Relaxed structures: CdZnSeTe

Superlattices of CdZnSeTe and CdZnSeS were built with (0001) interfaces. Each has n planes of Te and then n of S, and n was varied. Indices refer to the conventional cell of the ordered crystal (P3m1). Each stands free: its atoms and lattice relaxed, so the two kinds of layer share one in-plane lattice. The two pure crystals are given unstrained, in the same structure.

Cd2Zn2Se2TeS (P3m1), 2 + 2 superlattice, relaxed in PBEsol (GPAW):
{"group": "P3m1", "cell": {"a": 4.157, "c": 27.433}, "sites": [["Cd", "1a", 0, 0, 0.0121], ["Cd", "1a", 0, 0, 0.2507], ["Cd", "1a", 0, 0, 0.4894], ["Cd", "1a", 0, 0, 0.7509], ["S", "1a", 0, 0, 0.1038], ["S", "1a", 0, 0, 0.3424], ["Se", "1b", "1/3", "2/3", 0.2144], ["Se", "1b", "1/3", "2/3", 0.453], ["Se", "1b", "1/3", "2/3", 0.7142], ["Se", "1b", "1/3", "2/3", 0.9756], ["Te", "1a", 0, 0, 0.5907], ["Te", "1a", 0, 0, 0.8522], ["Zn", "1b", "1/3", "2/3", 0.1255], ["Zn", "1b", "1/3", "2/3", 0.3641], ["Zn", "1b", "1/3", "2/3", 0.6256], ["Zn", "1b", "1/3", "2/3", 0.887]]}
